Relaxed structures from a DFT study of a vacancy on O's site in ZnInGaO4 (R3m); ordered model, (1 Ga + 3 Zn)-coordinated O site, neutral

They can include metastable forms, forms that only their symmetry keeps from distorting, and reference structures, such as a clean host or a free molecule. Many lattices were held, and may come from another functional.

A supercell with the defect (9 Ga, 9 In, 35 O and 9 Zn atoms), relaxed in r2SCAN:
62
Lattice="-4.9757 -8.6182 0 -9.9514 0 0 3.3171 -3.8303 -8.603" pbc="T T T"
Zn -0.018 -9.555 -8.586
Zn -3.329 -9.31 -8.574
Zn -4.752 -6.845 -8.574
Zn -3.308 -3.855 -8.585
Zn -6.64 -3.833 -8.578
O -8.287 -10.529 -8.064
O -4.936 -10.509 -8.06
O -1.706 -10.5 -8.061
O -6.593 -7.637 -8.06
O -0.052 -7.624 -8.059
O -4.971 -4.845 -8.061
O -1.654 -4.85 -8.059
O 1.643 -4.797 -8.053
O -3.323 -9.492 -6.164
O -4.906 -6.751 -6.162
Ga -11.618 -10.52 -6.102
Ga -8.291 -10.533 -6.094
Ga -4.974 -10.525 -6.099
O -9.952 -9.575 -6.112
O -6.634 -9.577 -6.1
Ga -9.967 -7.66 -6.097
Ga -6.625 -7.664 -6.098
O -8.295 -6.72 -6.103
O -1.734 -6.747 -6.144
Ga -8.302 -4.794 -6.098
Ga -4.968 -4.803 -6.102
Ga -1.665 -4.802 -6.097
O -6.63 -3.829 -6.119
O -3.316 -3.832 -6.112
O -0.014 -3.826 -6.102
Ga -3.321 -7.663 -5.817
O -9.983 -7.647 -4.138
O -6.6 -7.643 -4.139
O -8.296 -4.79 -4.148
O -4.973 -4.828 -4.147
O -1.663 -4.822 -4.138
O -6.668 -1.893 -4.148
O -3.317 -1.916 -4.141
O 0.033 -1.895 -4.14
O -3.325 -7.665 -3.97
In -9.953 -9.578 -3.062
In -6.63 -9.574 -3.068
In -8.288 -6.703 -3.068
In -9.949 -3.827 -3.069
In -6.632 -3.83 -3.085
In -3.32 -3.831 -3.062
In -11.592 -6.693 -2.961
In -13.27 -9.603 -2.942
In -5 -6.691 -2.942
O -11.584 -8.628 -1.957
O -8.292 -8.612 -2.01
O -4.997 -8.631 -1.951
O -9.929 -5.732 -1.984
O -6.657 -5.721 -1.976
O -3.313 -5.718 -1.957
O -8.283 -2.905 -1.976
O -4.985 -2.877 -2.01
O -1.652 -2.876 -2.01
Zn -8.301 -8.614 -0.027
Zn -9.925 -5.73 -0.007
Zn -5.193 -2.998 0.001
Zn -1.66 -2.881 -0.027

A supercell with the defect (25 Ga, 25 In, 99 O and 25 Zn atoms), relaxed in r2SCAN:
174
Lattice="-8.2929 -4.7879 8.603 0 9.5758 8.603 -8.2929 4.7879 -8.603" pbc="T T T"
Ga -9.952 3.83 -6.086
Ga -6.634 3.83 -6.086
O -8.293 4.788 -6.109
Ga -8.293 6.704 -6.086
O -9.955 3.828 -4.134
O -6.631 3.828 -4.134
O -8.293 6.707 -4.134
In -13.265 1.917 -3.054
In -3.321 1.917 -3.054
In -8.293 4.788 -3.062
In -8.293 10.529 -3.054
In -9.945 1.919 -3.044
In -6.641 1.919 -3.044
In -11.604 4.792 -3.044
In -4.983 4.791 -3.044
In -9.952 7.653 -3.044
In -6.635 7.653 -3.044
O -11.611 2.872 -1.99
O -8.293 2.879 -1.986
O -4.975 2.872 -1.99
O -9.947 5.743 -1.986
O -6.64 5.743 -1.986
O -8.293 8.619 -1.99
Zn -9.933 0.052 -0.016
Zn -6.654 0.052 -0.016
Zn -11.582 2.889 -0.016
Zn -5.005 2.889 -0.016
Zn -8.293 3.158 0.014
Zn -9.704 5.603 0.014
Zn -6.882 5.603 0.014
Zn -13.213 5.735 -0.016
Zn -3.373 5.735 -0.016
Zn -11.574 8.576 -0.016
Zn -8.293 8.585 -0.016
Zn -5.012 8.576 -0.016
O -13.247 1.927 0.546
O -3.339 1.927 0.546
O -8.293 10.508 0.546
O -9.896 1.973 0.552
O -6.69 1.973 0.552
O -11.531 4.807 0.551
O -5.055 4.807 0.551
O -9.929 7.583 0.552
O -6.657 7.583 0.552
Ga -11.608 -0.946 2.521
Ga -8.293 -0.941 2.526
Ga -4.978 -0.946 2.521
O -13.27 0.004 2.496
O -9.951 0.027 2.514
O -6.635 0.027 2.514
O -3.316 0.004 2.496
Ga -13.266 1.916 2.519
Ga -9.943 1.939 2.517
Ga -6.643 1.939 2.517
Ga -3.32 1.916 2.519
O -14.925 2.869 2.496
O -11.606 2.875 2.52
O -4.98 2.875 2.52
O -1.661 2.869 2.496
O -8.293 2.96 2.473
Ga -14.916 4.784 2.521
Ga -11.585 4.783 2.517
Ga -5.001 4.783 2.518
Ga -1.67 4.784 2.521
O -13.245 5.732 2.513
O -9.876 5.702 2.473
O -6.71 5.702 2.473
O -3.341 5.732 2.513
Ga -9.935 7.641 2.517
Ga -6.651 7.641 2.517
Ga -13.254 7.652 2.526
Ga -3.332 7.652 2.526
O -11.587 8.604 2.513
O -8.293 8.614 2.52
O -4.999 8.604 2.513
Ga -11.601 10.525 2.521
Ga -8.293 10.531 2.519
Ga -4.985 10.525 2.521
O -9.947 11.49 2.496
O -6.639 11.49 2.497
Ga -8.293 4.788 2.799
O -11.612 -0.953 4.473
O -8.293 -0.955 4.477
O -4.975 -0.953 4.473
O -13.265 1.917 4.474
O -9.918 1.939 4.482
O -6.669 1.939 4.482
O -3.321 1.917 4.474
O -14.924 4.784 4.473
O -11.572 4.805 4.482
O -5.014 4.805 4.482
O -1.662 4.785 4.473
O -9.948 7.619 4.482
O -6.638 7.619 4.482
O -13.266 7.659 4.477
O -3.32 7.659 4.477
O -11.606 10.532 4.473
O -8.293 10.529 4.474
O -4.98 10.532 4.473
O -8.293 4.788 4.648
In -9.955 0.002 5.546
In -6.631 0.002 5.546
In -11.608 2.874 5.543
In -4.978 2.874 5.543
In -13.269 5.741 5.546
In -3.317 5.741 5.546
In -11.607 8.62 5.546
In -8.293 8.616 5.543
In -4.979 8.62 5.546
In -8.293 -2.871 5.555
In -14.926 8.617 5.555
In -1.66 8.617 5.555
In -8.293 2.85 5.664
In -9.971 5.756 5.664
In -6.615 5.756 5.664
O -9.954 -1.915 6.61
O -6.632 -1.915 6.61
O -8.293 0.926 6.64
O -11.608 0.959 6.61
O -4.978 0.959 6.61
O -13.267 3.832 6.611
O -3.32 3.832 6.61
O -14.928 6.701 6.61
O -11.637 6.719 6.641
O -4.949 6.719 6.64
O -1.658 6.701 6.61
O -13.268 9.578 6.61
O -9.952 9.573 6.61
O -6.634 9.573 6.61
O -3.319 9.578 6.61
O -9.976 3.816 6.663
O -6.61 3.816 6.663
O -8.293 6.731 6.663
Zn -9.962 -1.912 8.586
Zn -6.624 -1.912 8.586
Zn -8.293 0.938 8.618
Zn -9.97 3.82 8.635
Zn -6.616 3.82 8.635
Zn -14.93 6.692 8.586
Zn -11.627 6.712 8.618
Zn -8.293 6.724 8.635
Zn -4.959 6.713 8.618
Zn -1.656 6.692 8.586
Zn -13.261 9.583 8.586
Zn -3.325 9.583 8.586
O -8.293 -2.866 9.144
O -14.922 8.615 9.144
O -1.664 8.615 9.144
O -9.98 0.006 9.154
O -6.606 0.006 9.154
O -11.633 2.859 9.166
O -8.293 2.865 9.16
O -4.954 2.859 9.166
O -13.277 5.718 9.154
O -9.958 5.749 9.16
O -6.628 5.749 9.16
O -3.309 5.718 9.154
O -11.591 8.639 9.154
O -8.293 8.644 9.167
O -4.995 8.639 9.154
O -8.293 0.946 11.1
Ga -8.293 2.867 11.129
O -9.959 3.826 11.103
O -6.627 3.826 11.103
Ga -9.956 5.748 11.13
Ga -6.63 5.748 11.13
O -11.62 6.708 11.101
O -8.293 6.712 11.103
O -4.966 6.709 11.101
O -8.293 2.872 13.077
O -9.952 5.746 13.077
O -6.634 5.746 13.077
O -8.293 4.788 15.215
Zn -8.293 4.788 17.192

A supercell with the defect (9 Ga, 9 In, 35 O and 9 Zn atoms), relaxed in HSE06:
62
Lattice="-4.9688 -8.6062 0 -9.9376 0 0 3.3125 -3.825 -8.6122" pbc="T T T"
Zn -0.017 -9.543 -8.602
Zn -3.32 -9.318 -8.59
Zn -4.763 -6.821 -8.59
Zn -6.631 -3.828 -8.594
Zn -3.304 -3.848 -8.602
O -8.276 -10.515 -8.062
O -4.931 -10.496 -8.056
O -1.697 -10.488 -8.054
O -6.587 -7.628 -8.056
O -0.046 -7.618 -8.055
O -4.963 -4.832 -8.054
O -1.653 -4.836 -8.054
O 1.643 -4.789 -8.05
O -3.317 -9.482 -6.152
O -4.901 -6.739 -6.15
Ga -11.599 -10.507 -6.099
Ga -8.28 -10.518 -6.093
Ga -4.968 -10.51 -6.099
O -9.937 -9.563 -6.105
O -6.626 -9.564 -6.1
Ga -9.951 -7.651 -6.096
Ga -6.617 -7.655 -6.098
O -8.284 -6.708 -6.098
O -1.727 -6.735 -6.134
Ga -8.289 -4.787 -6.095
Ga -4.961 -4.793 -6.099
Ga -1.663 -4.792 -6.096
O -6.622 -3.824 -6.113
O -3.312 -3.825 -6.105
O -0.013 -3.821 -6.098
Ga -3.315 -7.652 -5.829
O -9.965 -7.638 -4.136
O -6.595 -7.637 -4.139
O -8.284 -4.783 -4.144
O -4.967 -4.817 -4.145
O -1.66 -4.811 -4.136
O -6.655 -1.893 -4.146
O -3.31 -1.912 -4.139
O 0.027 -1.894 -4.139
O -3.318 -7.653 -3.983
In -9.939 -9.564 -3.069
In -6.621 -9.561 -3.072
In -8.277 -6.694 -3.074
In -9.936 -3.822 -3.074
In -6.624 -3.824 -3.082
In -3.315 -3.825 -3.069
In -13.251 -9.587 -2.961
In -11.576 -6.684 -2.975
In -4.991 -6.683 -2.961
O -11.571 -8.615 -1.973
O -8.281 -8.6 -2.02
O -4.986 -8.617 -1.966
O -9.918 -5.726 -1.995
O -6.644 -5.72 -1.993
O -3.309 -5.713 -1.973
O -8.275 -2.894 -1.993
O -4.974 -2.871 -2.025
O -1.65 -2.871 -2.019
Zn -8.287 -8.602 -0.028
Zn -9.912 -5.722 -0.01
Zn -5.167 -2.983 -0.005
Zn -1.656 -2.875 -0.028

A supercell with the defect (9 Ga, 9 In, 35 O and 9 Zn atoms), relaxed in PBEsol:
62
Lattice="-4.9748 -8.6167 0 -9.9497 0 0 3.3166 -3.8296 -8.5971" pbc="T T T"
Zn -0.016 -9.554 -8.578
Zn -3.324 -9.338 -8.559
Zn -4.776 -6.825 -8.559
Zn -1.85 -6.812 -8.59
Zn -3.308 -3.852 -8.578
Zn -6.641 -3.833 -8.57
O -8.285 -10.527 -8.058
O -4.94 -10.511 -8.054
O -1.699 -10.503 -8.054
O -6.598 -7.638 -8.054
O -0.045 -7.625 -8.054
O -4.971 -4.835 -8.053
O -1.652 -4.842 -8.053
O 1.641 -4.797 -8.047
O -3.321 -9.483 -6.187
O -4.898 -6.753 -6.185
O -1.737 -6.748 -6.164
Ga -11.613 -10.52 -6.094
Ga -8.29 -10.531 -6.088
Ga -4.974 -10.523 -6.092
O -9.949 -9.574 -6.103
O -6.633 -9.575 -6.089
Ga -9.963 -7.661 -6.089
Ga -6.625 -7.664 -6.091
O -8.294 -6.718 -6.093
Ga -8.301 -4.794 -6.09
Ga -4.967 -4.799 -6.094
Ga -1.665 -4.799 -6.09
O -6.63 -3.83 -6.111
O -3.315 -3.831 -6.103
O -0.014 -3.826 -6.093
Ga -3.318 -7.661 -5.81
O -9.985 -7.644 -4.132
O -6.595 -7.637 -4.133
O -8.293 -4.788 -4.137
O -4.974 -4.831 -4.14
O -1.663 -4.825 -4.132
O -6.671 -1.891 -4.141
O -3.318 -1.916 -4.133
O 0.04 -1.893 -4.133
O -3.324 -7.664 -3.965
In -9.952 -9.576 -3.058
In -6.628 -9.572 -3.067
In -8.287 -6.701 -3.064
In -9.947 -3.826 -3.064
In -6.631 -3.828 -3.075
In -3.32 -3.831 -3.058
In -11.59 -6.691 -2.953
In -13.267 -9.601 -2.933
In -4.999 -6.689 -2.933
O -11.582 -8.626 -1.953
O -8.29 -8.61 -2.008
O -9.926 -5.73 -1.979
O -6.655 -5.714 -1.963
O -3.312 -5.717 -1.953
O -8.277 -2.906 -1.962
O -4.986 -2.877 -2
O -1.651 -2.874 -2.008
O -4.997 -8.629 -1.947
Zn -8.299 -8.612 -0.027
Zn -9.924 -5.729 -0.006
Zn -1.659 -2.88 -0.027
